Relaxed structures: FeCoAl2

One point defect at a time was put into strained FeCoAl2: Al vacancy; Co-on-Al antisite; Fe vacancy. The perfect cell has 32 atoms. Its lattice was held, and the atoms relaxed.

A neutral Al vacancy in FeCoAl2 (P4/mmm), under +2.25% of biaxial strain in the (001) plane, 32-atom cell, spin-polarized, relaxed in PBEsol:
{"group": "I4mm", "cell": {"a": 8.186, "c": 11.151}, "sites": [["Al", "2a", 0, 0, 0.113], ["Al", "2a", 0, 0, 0.6216], ["Al", "2a", 0, 0, 0.8698], ["Al", "4b", 0, 0.5, 0.1258], ["Al", "4b", 0, 0.5, 0.3732], ["Al", "8c", 0.2451, 0.2451, 0.877], ["Al", "8c", 0.2469, 0.2469, 0.6247], ["Co", "8d", 0, 0.2499, 0.496], ["Co", "8d", 0, 0.2509, 0.001], ["Fe", "8d", 0, 0.2249, 0.2577], ["Fe", "8d", 0, 0.2522, 0.7494]]}

A neutral Co-on-Al antisite in FeCoAl2 (P4/mmm), under +2.25% of biaxial strain in the (001) plane, 32-atom cell, spin-polarized, relaxed in PBEsol:
{"group": "I4mm", "cell": {"a": 8.186, "c": 11.151}, "sites": [["Al", "2a", 0, 0, 0.123], ["Al", "2a", 0, 0, 0.6245], ["Al", "2a", 0, 0, 0.8716], ["Al", "4b", 0, 0.5, 0.1255], ["Al", "4b", 0, 0.5, 0.375], ["Al", "8c", 0.2479, 0.2479, 0.8756], ["Al", "8c", 0.2481, 0.2481, 0.6257], ["Co", "2a", 0, 0, 0.3659], ["Co", "8d", 0, 0.2482, 0.498], ["Co", "8d", 0, 0.2498, 0.0014], ["Fe", "8d", 0, 0.2439, 0.253], ["Fe", "8d", 0, 0.2527, 0.7498]]}

A neutral Fe vacancy in FeCoAl2 (P4/mmm), under +2.25% of biaxial strain in the (001) plane, 32-atom cell, spin-polarized, relaxed in PBEsol:
{"group": "I4/mmm", "cell": {"a": 8.186, "c": 11.151}, "sites": [["Al", "16n", 0, 0.2476, 0.122], ["Al", "16n", 0, 0.2551, 0.3729], ["Co", "4d", 0, 0.5, 0.25], ["Co", "4e", 0, 0, 0.2532], ["Co", "8f", 0.25, 0.25, 0.25], ["Fe", "2b", 0, 0, 0.5], ["Fe", "4c", 0, 0.5, 0], ["Fe", "8h", 0.2426, 0.2426, 0.5]]}
